Relaxed structures: YZrCo2

Films of YZrCo2 with (110) faces were cut to different thicknesses. Each has the bulk's composition, and bare surfaces. Indices refer to the conventional cell of the ordered crystal (P4/mmm). The in-plane lattice was held at the bulk's, and all atoms relaxed.

The (110) surface of YZrCo2 (P4/mmm), 4.5 Å film, spin-polarized, relaxed in PBEsol:
8
Lattice="6.5674 0 0 0 4.5168 0 0 0 15.2575" pbc="T T F"
Y 0 2.258 6.354
Zr 3.284 2.258 6.465
Co 1.821 0 6.921
Co 4.746 0 6.921
Co 1.821 2.258 8.337
Co 4.746 2.258 8.337
Zr 3.284 0 8.792
Y 0 0 8.904

The (110) surface of YZrCo2 (P4/mmm), 6.8 Å film, spin-polarized, relaxed in PBEsol:
12
Lattice="6.5674 0 0 0 4.5168 0 0 0 17.515" pbc="T T F"
Y 0 2.258 6.269
Zr 3.284 2.258 6.587
Co 1.848 0 6.726
Co 4.72 0 6.726
Y 0 0 8.758
Zr 3.284 0 8.758
Co 1.813 2.258 8.758
Co 4.754 2.258 8.758
Co 1.848 0 10.789
Co 4.72 0 10.789
Zr 3.284 2.258 10.928
Y 0 2.258 11.246

The (110) surface of YZrCo2 (P4/mmm), 9.0 Å film, relaxed in PBEsol:
16
Lattice="6.5674 0 0 0 4.5168 0 0 0 19.7726" pbc="T T F"
Y 0 2.258 6.261
Zr 3.284 2.258 6.574
Co 1.855 0 6.786
Co 4.712 0 6.786
Co 1.813 2.258 8.647
Co 4.755 2.258 8.647
Y 0 0 8.724
Zr 3.284 0 8.805
Y 0 2.258 11.048
Zr 3.284 2.258 10.968
Co 1.813 0 11.125
Co 4.755 0 11.125
Co 1.855 2.258 12.987
Co 4.712 2.258 12.987
Zr 3.284 0 13.199
Y 0 0 13.511
